Relaxed structures: In4As3Sb

In In4As3Sb, every In atom was replaced by Al or Ga. Each began in the structure of In4As3Sb, and the atoms and the lattice relaxed within its symmetry.

In4As3Sb (R3m), relaxed in r2SCAN (VASP):
{"group": "R3m", "cell": {"a": 4.4, "c": 43.165}, "sites": [["As", "3a", 0, 0, 0.2477], ["As", "3a", 0, 0, 0.5001], ["As", "3a", 0, 0, 0.7525], ["In", "3a", 0, 0, 0.1862], ["In", "3a", 0, 0, 0.4387], ["In", "3a", 0, 0, 0.6914], ["In", "3a", 0, 0, 0.9339], ["Sb", "3a", 0, 0, 0.9995]]}

Al4As3Sb (R3m), relaxed in r2SCAN (VASP):
{"group": "R3m", "cell": {"a": 4.102, "c": 40.276}, "sites": [["Al", "3a", 0, 0, 0.0667], ["Al", "3a", 0, 0, 0.3081], ["Al", "3a", 0, 0, 0.5611], ["Al", "3a", 0, 0, 0.8139], ["As", "3a", 0, 0, 0.2471], ["As", "3a", 0, 0, 0.4999], ["As", "3a", 0, 0, 0.7527], ["Sb", "3a", 0, 0, 0.0006]]}

Ga4As3Sb (R3m), relaxed in r2SCAN (VASP):
{"group": "R3m", "cell": {"a": 4.092, "c": 40.14}, "sites": [["As", "3a", 0, 0, 0.2475], ["As", "3a", 0, 0, 0.5], ["As", "3a", 0, 0, 0.7524], ["Ga", "3a", 0, 0, 0.1862], ["Ga", "3a", 0, 0, 0.4387], ["Ga", "3a", 0, 0, 0.6915], ["Ga", "3a", 0, 0, 0.9339], ["Sb", "3a", 0, 0, 0.9998]]}

Ga4As3Sb (R3m), relaxed in PBEsol (VASP):
{"group": "R3m", "cell": {"a": 4.085, "c": 40.074}, "sites": [["As", "3a", 0, 0, 0.2475], ["As", "3a", 0, 0, 0.5], ["As", "3a", 0, 0, 0.7524], ["Ga", "3a", 0, 0, 0.0662], ["Ga", "3a", 0, 0, 0.3085], ["Ga", "3a", 0, 0, 0.5613], ["Ga", "3a", 0, 0, 0.8138], ["Sb", "3a", 0, 0, 0.0003]]}

Ga4As3Sb (R3m), held on the lattice of In4As3Sb, relaxed in r2SCAN (VASP):
{"group": "R3m", "cell": {"a": 4.401, "c": 43.173}, "sites": [["As", "3a", 0, 0, 0.248], ["As", "3a", 0, 0, 0.5004], ["As", "3a", 0, 0, 0.7527], ["Ga", "3a", 0, 0, 0.066], ["Ga", "3a", 0, 0, 0.3087], ["Ga", "3a", 0, 0, 0.5613], ["Ga", "3a", 0, 0, 0.8138], ["Sb", "3a", 0, 0, 0.9991]]}

Ga4As3Sb (R3m), held on the lattice of In4As3Sb, relaxed in PBEsol (VASP):
{"group": "R3m", "cell": {"a": 4.383, "c": 42.998}, "sites": [["As", "3a", 0, 0, 0.2479], ["As", "3a", 0, 0, 0.5003], ["As", "3a", 0, 0, 0.7527], ["Ga", "3a", 0, 0, 0.0661], ["Ga", "3a", 0, 0, 0.3085], ["Ga", "3a", 0, 0, 0.5613], ["Ga", "3a", 0, 0, 0.8138], ["Sb", "3a", 0, 0, 0.9993]]}
